Relaxed structures: Ga3BP4

In Ga3BP4, every Ga atom was replaced by Al or In. Each began in the structure of Ga3BP4, and the atoms and the lattice relaxed within its symmetry.

Ga3BP4 (R3m), relaxed in HSE06 (our DFT code):
{"group": "R3m", "cell": {"a": 3.706, "c": 36.638}, "sites": [["B", "3a", 0, 0, 0.2481], ["Ga", "3a", 0, 0, 0.5043], ["Ga", "3a", 0, 0, 0.75], ["Ga", "3a", 0, 0, 0.9956], ["P", "3a", 0, 0, 0.1947], ["P", "3a", 0, 0, 0.4403], ["P", "3a", 0, 0, 0.6859], ["P", "3a", 0, 0, 0.9312]]}

Ga3BP4 (R3m), relaxed in HISS (our DFT code):
{"group": "R3m", "cell": {"a": 3.685, "c": 36.411}, "sites": [["B", "3a", 0, 0, 0.2482], ["Ga", "3a", 0, 0, 0.5042], ["Ga", "3a", 0, 0, 0.75], ["Ga", "3a", 0, 0, 0.9957], ["P", "3a", 0, 0, 0.1945], ["P", "3a", 0, 0, 0.4402], ["P", "3a", 0, 0, 0.6859], ["P", "3a", 0, 0, 0.9313]]}

Ga3BP4 (R3m), relaxed in vdW-DF-cx (SIESTA):
{"group": "R3m", "cell": {"a": 3.731, "c": 36.901}, "sites": [["B", "3a", 0, 0, 0.7517], ["Ga", "3a", 0, 0, 0.0045], ["Ga", "3a", 0, 0, 0.2501], ["Ga", "3a", 0, 0, 0.4957], ["P", "3a", 0, 0, 0.0688], ["P", "3a", 0, 0, 0.3141], ["P", "3a", 0, 0, 0.5597], ["P", "3a", 0, 0, 0.8053]]}

Al3BP4 (R3m), relaxed in HISS (our DFT code):
{"group": "R3m", "cell": {"a": 3.695, "c": 36.778}, "sites": [["Al", "3a", 0, 0, 0.0045], ["Al", "3a", 0, 0, 0.2502], ["Al", "3a", 0, 0, 0.4958], ["B", "3a", 0, 0, 0.7519], ["P", "3a", 0, 0, 0.0687], ["P", "3a", 0, 0, 0.314], ["P", "3a", 0, 0, 0.5597], ["P", "3a", 0, 0, 0.8053]]}

Al3BP4 (R3m), relaxed in vdW-DF-cx (SIESTA):
{"group": "R3m", "cell": {"a": 3.732, "c": 37.184}, "sites": [["Al", "3a", 0, 0, 0.0046], ["Al", "3a", 0, 0, 0.2503], ["Al", "3a", 0, 0, 0.4959], ["B", "3a", 0, 0, 0.7517], ["P", "3a", 0, 0, 0.0687], ["P", "3a", 0, 0, 0.314], ["P", "3a", 0, 0, 0.5596], ["P", "3a", 0, 0, 0.8053]]}

In3BP4 (R3m), unstable to distortion according to a learned potential, relaxed in HSE06 (our DFT code):
{"group": "R3m", "cell": {"a": 3.952, "c": 39.306}, "sites": [["B", "3a", 0, 0, 0.753], ["In", "3a", 0, 0, 0.0065], ["In", "3a", 0, 0, 0.2503], ["In", "3a", 0, 0, 0.4942], ["P", "3a", 0, 0, 0.0712], ["P", "3a", 0, 0, 0.3144], ["P", "3a", 0, 0, 0.5582], ["P", "3a", 0, 0, 0.8023]]}

In3BP4 (R3m), unstable to distortion according to a learned potential, relaxed in HISS (our DFT code):
{"group": "R3m", "cell": {"a": 3.93, "c": 39.069}, "sites": [["B", "3a", 0, 0, 0.753], ["In", "3a", 0, 0, 0.0064], ["In", "3a", 0, 0, 0.2503], ["In", "3a", 0, 0, 0.4942], ["P", "3a", 0, 0, 0.071], ["P", "3a", 0, 0, 0.3144], ["P", "3a", 0, 0, 0.5583], ["P", "3a", 0, 0, 0.8025]]}

In3BP4 (R3m), unstable to distortion according to a learned potential, relaxed in vdW-DF-cx (SIESTA):
{"group": "R3m", "cell": {"a": 3.974, "c": 39.619}, "sites": [["B", "3a", 0, 0, 0.2475], ["In", "3a", 0, 0, 0.5058], ["In", "3a", 0, 0, 0.7495], ["In", "3a", 0, 0, 0.9932], ["P", "3a", 0, 0, 0.1979], ["P", "3a", 0, 0, 0.4419], ["P", "3a", 0, 0, 0.6856], ["P", "3a", 0, 0, 0.9287]]}

In3BP4 (R3m), held on the lattice of Ga3BP4, relaxed in r2SCAN (our DFT code):
{"group": "R3m", "cell": {"a": 3.705, "c": 36.548}, "sites": [["B", "3a", 0, 0, 0.7507], ["In", "3a", 0, 0, 0.0077], ["In", "3a", 0, 0, 0.251], ["In", "3a", 0, 0, 0.4944], ["P", "3a", 0, 0, 0.0722], ["P", "3a", 0, 0, 0.3147], ["P", "3a", 0, 0, 0.558], ["P", "3a", 0, 0, 0.8014]]}

In3BP4 (R3m), held on the lattice of Ga3BP4, relaxed in PBEsol (our DFT code):
{"group": "R3m", "cell": {"a": 3.689, "c": 36.484}, "sites": [["B", "3a", 0, 0, 0.7501], ["In", "3a", 0, 0, 0.0082], ["In", "3a", 0, 0, 0.2512], ["In", "3a", 0, 0, 0.4942], ["P", "3a", 0, 0, 0.0728], ["P", "3a", 0, 0, 0.3148], ["P", "3a", 0, 0, 0.5578], ["P", "3a", 0, 0, 0.8009]]}

In3BP4 (R3m), held on the lattice of Ga3BP4, relaxed in HSE06 (our DFT code):
{"group": "R3m", "cell": {"a": 3.706, "c": 36.632}, "sites": [["B", "3a", 0, 0, 0.2493], ["In", "3a", 0, 0, 0.5056], ["In", "3a", 0, 0, 0.749], ["In", "3a", 0, 0, 0.9923], ["P", "3a", 0, 0, 0.1986], ["P", "3a", 0, 0, 0.442], ["P", "3a", 0, 0, 0.6853], ["P", "3a", 0, 0, 0.9278]]}

In3BP4 (R3m), held on the lattice of Ga3BP4, relaxed in HISS (our DFT code):
{"group": "R3m", "cell": {"a": 3.686, "c": 36.405}, "sites": [["B", "3a", 0, 0, 0.7508], ["In", "3a", 0, 0, 0.0075], ["In", "3a", 0, 0, 0.2509], ["In", "3a", 0, 0, 0.4944], ["P", "3a", 0, 0, 0.072], ["P", "3a", 0, 0, 0.3147], ["P", "3a", 0, 0, 0.5581], ["P", "3a", 0, 0, 0.8016]]}

In3BP4 (R3m), held on the lattice of Ga3BP4, relaxed in vdW-DF-cx (SIESTA):
{"group": "R3m", "cell": {"a": 3.732, "c": 36.889}, "sites": [["B", "3a", 0, 0, 0.2499], ["In", "3a", 0, 0, 0.5058], ["In", "3a", 0, 0, 0.7489], ["In", "3a", 0, 0, 0.992], ["P", "3a", 0, 0, 0.1988], ["P", "3a", 0, 0, 0.4421], ["P", "3a", 0, 0, 0.6852], ["P", "3a", 0, 0, 0.9274]]}
